Relaxed structures: CsTaCl3

In CsTaCl3, every Cl atom was replaced by F, Br or I. Each began in the structure of CsTaCl3, and the atoms and the lattice relaxed within its symmetry.

CsTaCl3 (P63/mmc), unstable to distortion according to a learned potential, relaxed in r2SCAN (VASP):
{"group": "P6_3/mmc", "cell": {"a": 7.785, "c": 5.275}, "sites": [["Cl", "6h", 0.1646, 0.3292, 0.75], ["Cs", "2c", "1/3", "2/3", 0.25], ["Ta", "2a", 0, 0, 0]]}

CsTaCl3 (P63/mmc), unstable to distortion according to a learned potential, relaxed in PBEsol (GPAW):
{"group": "P6_3/mmc", "cell": {"a": 7.619, "c": 5.246}, "sites": [["Cl", "6h", 0.1656, 0.3312, 0.75], ["Cs", "2c", "1/3", "2/3", 0.25], ["Ta", "2a", 0, 0, 0]]}

CsTaF3 (P63/mmc), unstable to distortion according to a learned potential, relaxed in PBEsol (GPAW):
{"group": "P6_3/mmc", "cell": {"a": 6.622, "c": 4.808}, "sites": [["Cs", "2c", "1/3", "2/3", 0.25], ["F", "6h", 0.1643, 0.3286, 0.75], ["Ta", "2a", 0, 0, 0]]}

CsTaBr3 (P63/mmc), unstable to distortion according to a learned potential, relaxed in PBEsol (GPAW):
{"group": "P6_3/mmc", "cell": {"a": 8.06, "c": 5.395}, "sites": [["Br", "6h", 0.1671, 0.3341, 0.75], ["Cs", "2c", "1/3", "2/3", 0.25], ["Ta", "2a", 0, 0, 0]]}

CsTaI3 (P63/mmc), unstable to distortion according to a learned potential, relaxed in r2SCAN (VASP):
{"group": "P6_3/mmc", "cell": {"a": 8.886, "c": 5.705}, "sites": [["Cs", "2c", "1/3", "2/3", 0.25], ["I", "6h", 0.1653, 0.3307, 0.75], ["Ta", "2a", 0, 0, 0]]}

CsTaI3 (P63/mmc), unstable to distortion according to a learned potential, relaxed in PBEsol (GPAW):
{"group": "P6_3/mmc", "cell": {"a": 8.646, "c": 5.663}, "sites": [["Cs", "2c", "1/3", "2/3", 0.25], ["I", "6h", 0.1674, 0.3349, 0.75], ["Ta", "2a", 0, 0, 0]]}

CsTaBr3 (P63/mmc), held on the lattice of CsTaCl3, relaxed in r2SCAN (VASP):
{"group": "P6_3/mmc", "cell": {"a": 7.789, "c": 5.274}, "sites": [["Br", "6h", 0.1736, 0.3471, 0.75], ["Cs", "2c", "1/3", "2/3", 0.25], ["Ta", "2a", 0, 0, 0]]}

CsTaBr3 (P63/mmc), held on the lattice of CsTaCl3, relaxed in PBEsol (GPAW):
{"group": "P6_3/mmc", "cell": {"a": 7.62, "c": 5.246}, "sites": [["Br", "6h", 0.1751, 0.3502, 0.75], ["Cs", "2c", "1/3", "2/3", 0.25], ["Ta", "2a", 0, 0, 0]]}
